Relaxed structures: MgHgZn2TeSe3

Biaxial strain was applied to MgHgZn2TeSe3 in the (001) plane. Positive strain is tensile. Indices refer to the conventional cell of the ordered crystal (Cm). On the tetragonal axes of the simpler crystal in which Te and Se aren't told apart, (001) is of the type {001}. The atoms and the rest of the lattice relaxed, so that the only stress is the imposed one.

MgHgZn2TeSe3 (Cm), -3% biaxial strain in the (001) plane, relaxed in HSE06 (VASP):
{"group": "Cm", "cell": {"a": 8.146, "b": 8.2, "c": 7.471, "beta": 123.03}, "sites": [["Hg", "2a", 0.0049, 0.5, 0.9977], ["Mg", "2a", 0.4749, 0.5, 0.984], ["Se", "2a", 0.394, 0.5, 0.2697], ["Se", "4b", 0.369, 0.2556, 0.7328], ["Te", "2a", 0.3734, 0, 0.2671], ["Zn", "4b", 0.0074, 0.2382, 0.5079]]}

MgHgZn2TeSe3 (Cm), -3% biaxial strain in the (001) plane, relaxed in PBEsol (GPAW):
{"group": "Cm", "cell": {"a": 8.053, "b": 8.122, "c": 7.425, "beta": 122.72}, "sites": [["Hg", "2a", 0.4931, 0, 0.9983], ["Mg", "2a", 0.0105, 0, 0.983], ["Se", "2a", 0.378, 0, 0.2736], ["Se", "4b", 0.3617, 0.2546, 0.7302], ["Te", "2a", 0.3954, 0.5, 0.2693], ["Zn", "4b", 0.4998, 0.2388, 0.5077]]}

MgHgZn2TeSe3 (Cm), -3% biaxial strain in the (001) plane, relaxed in r2SCAN (VASP):
{"group": "Cm", "cell": {"a": 8.114, "b": 8.174, "c": 7.463, "beta": 122.92}, "sites": [["Hg", "2a", 0.0046, 0.5, 0.9978], ["Mg", "2a", 0.4739, 0.5, 0.9836], ["Se", "2a", 0.396, 0.5, 0.272], ["Se", "4b", 0.3683, 0.2564, 0.731], ["Te", "2a", 0.3732, 0, 0.2687], ["Zn", "4b", 0.0078, 0.238, 0.5079]]}

MgHgZn2TeSe3 (Cm), -1.5% biaxial strain in the (001) plane, relaxed in HSE06 (VASP):
{"group": "Cm", "cell": {"a": 8.271, "b": 8.327, "c": 7.415, "beta": 123.87}, "sites": [["Hg", "2a", 0.4945, 0, 0.0021], ["Mg", "2a", 0.0246, 0, 0.0165], ["Se", "2a", 0.1061, 0, 0.7302], ["Se", "4b", 0.1315, 0.2447, 0.2672], ["Te", "2a", 0.1258, 0.5, 0.7327], ["Zn", "4b", 0.493, 0.2617, 0.492]]}

MgHgZn2TeSe3 (Cm), -1.5% biaxial strain in the (001) plane, relaxed in PBEsol (GPAW):
{"group": "Cm", "cell": {"a": 8.177, "b": 8.248, "c": 7.371, "beta": 123.61}, "sites": [["Hg", "2a", 0.4927, 0, 0.9983], ["Mg", "2a", 0.0092, 0, 0.9826], ["Se", "2a", 0.3783, 0, 0.2737], ["Se", "4b", 0.3622, 0.2543, 0.7301], ["Te", "2a", 0.3947, 0.5, 0.2697], ["Zn", "4b", 0.0004, 0.2611, 0.5077]]}

MgHgZn2TeSe3 (Cm), -1.5% biaxial strain in the (001) plane, relaxed in r2SCAN (VASP):
{"group": "Cm", "cell": {"a": 8.24, "b": 8.3, "c": 7.406, "beta": 123.76}, "sites": [["Hg", "2a", 0.4945, 0, 0.0018], ["Mg", "2a", 0.0255, 0, 0.017], ["Se", "2a", 0.1039, 0, 0.7279], ["Se", "4b", 0.1322, 0.2439, 0.2691], ["Te", "2a", 0.126, 0.5, 0.7311], ["Zn", "4b", 0.4929, 0.2617, 0.4921]]}

MgHgZn2TeSe3 (Cm), +1.5% biaxial strain in the (001) plane, relaxed in HSE06 (VASP):
{"group": "Cm", "cell": {"a": 8.523, "b": 8.58, "c": 7.304, "beta": 125.64}, "sites": [["Hg", "2a", 0.0057, 0.5, 0.9983], ["Mg", "2a", 0.4758, 0.5, 0.9824], ["Se", "2a", 0.3932, 0.5, 0.2698], ["Se", "4b", 0.3681, 0.2549, 0.7326], ["Te", "2a", 0.3754, 0, 0.268], ["Zn", "4b", 0.0068, 0.2384, 0.5081]]}

MgHgZn2TeSe3 (Cm), +1.5% biaxial strain in the (001) plane, relaxed in PBEsol (GPAW):
{"group": "Cm", "cell": {"a": 8.426, "b": 8.499, "c": 7.258, "beta": 125.46}, "sites": [["Hg", "2a", 0.4924, 0, 0.9984], ["Mg", "2a", 0.0074, 0, 0.9816], ["Se", "2a", 0.3791, 0, 0.2739], ["Se", "4b", 0.3626, 0.2539, 0.7299], ["Te", "2a", 0.3939, 0.5, 0.2706], ["Zn", "4b", 0.001, 0.261, 0.5079]]}

MgHgZn2TeSe3 (Cm), +1.5% biaxial strain in the (001) plane, relaxed in r2SCAN (VASP):
{"group": "Cm", "cell": {"a": 8.491, "b": 8.553, "c": 7.291, "beta": 125.52}, "sites": [["Hg", "2a", 0.006, 0.5, 0.9987], ["Mg", "2a", 0.475, 0.5, 0.9819], ["Se", "2a", 0.3956, 0.5, 0.2724], ["Se", "4b", 0.3672, 0.2557, 0.7307], ["Te", "2a", 0.3753, 0, 0.2694], ["Zn", "4b", 0.0069, 0.2386, 0.5082]]}

MgHgZn2TeSe3 (Cm), +3% biaxial strain in the (001) plane, relaxed in HSE06 (VASP):
{"group": "Cm", "cell": {"a": 8.649, "b": 8.707, "c": 7.248, "beta": 126.57}, "sites": [["Hg", "2a", 0.0058, 0.5, 0.9986], ["Mg", "2a", 0.4759, 0.5, 0.9817], ["Se", "2a", 0.3929, 0.5, 0.2698], ["Se", "4b", 0.368, 0.2548, 0.7325], ["Te", "2a", 0.376, 0, 0.2683], ["Zn", "4b", 0.0067, 0.2385, 0.5083]]}

MgHgZn2TeSe3 (Cm), +3% biaxial strain in the (001) plane, relaxed in PBEsol (GPAW):
{"group": "Cm", "cell": {"a": 8.551, "b": 8.625, "c": 7.199, "beta": 126.42}, "sites": [["Hg", "2a", 0.4924, 0, 0.9984], ["Mg", "2a", 0.0065, 0, 0.981], ["Se", "2a", 0.3795, 0, 0.274], ["Se", "4b", 0.3628, 0.2537, 0.7298], ["Te", "2a", 0.3935, 0.5, 0.271], ["Zn", "4b", 0.0013, 0.261, 0.508]]}

MgHgZn2TeSe3 (Cm), +3% biaxial strain in the (001) plane, relaxed in r2SCAN (VASP):
{"group": "Cm", "cell": {"a": 8.616, "b": 8.679, "c": 7.234, "beta": 126.46}, "sites": [["Hg", "2a", 0.4946, 0, 0.0011], ["Mg", "2a", 0.0252, 0, 0.0189], ["Se", "2a", 0.1051, 0, 0.7278], ["Se", "4b", 0.1327, 0.2444, 0.2694], ["Te", "2a", 0.1243, 0.5, 0.7299], ["Zn", "4b", 0.4926, 0.2617, 0.4917]]}

MgHgZn2TeSe3 (Cm), +3% biaxial strain in the (001) plane, other dimensions held, relaxed in HSE06 (VASP):
{"group": "Cm", "cell": {"a": 8.649, "b": 8.707, "c": 7.433, "beta": 125.54}, "sites": [["Hg", "2a", 0.4953, 0, 0.0017], ["Mg", "2a", 0.0232, 0, 0.0169], ["Se", "2a", 0.1076, 0, 0.7308], ["Se", "4b", 0.1319, 0.2453, 0.2672], ["Te", "2a", 0.1234, 0.5, 0.7319], ["Zn", "4b", 0.4934, 0.2618, 0.4922]]}

MgHgZn2TeSe3 (Cm), +3% biaxial strain in the (001) plane, other dimensions held, relaxed in PBEsol (GPAW):
{"group": "Cm", "cell": {"a": 8.551, "b": 8.625, "c": 7.386, "beta": 125.32}, "sites": [["Hg", "2a", 0.493, 0, 0.9979], ["Mg", "2a", 0.0069, 0, 0.9827], ["Se", "2a", 0.3795, 0, 0.2733], ["Se", "4b", 0.3629, 0.2536, 0.7299], ["Te", "2a", 0.3926, 0.5, 0.271], ["Zn", "4b", 0.0011, 0.2613, 0.5076]]}

MgHgZn2TeSe3 (Cm), +3% biaxial strain in the (001) plane, other dimensions held, relaxed in r2SCAN (VASP):
{"group": "Cm", "cell": {"a": 8.616, "b": 8.679, "c": 7.42, "beta": 125.43}, "sites": [["Hg", "2a", 0.4959, 0, 0.0015], ["Mg", "2a", 0.0243, 0, 0.0174], ["Se", "2a", 0.1055, 0, 0.7283], ["Se", "4b", 0.1326, 0.2444, 0.2692], ["Te", "2a", 0.1237, 0.5, 0.73], ["Zn", "4b", 0.4927, 0.262, 0.4921]]}
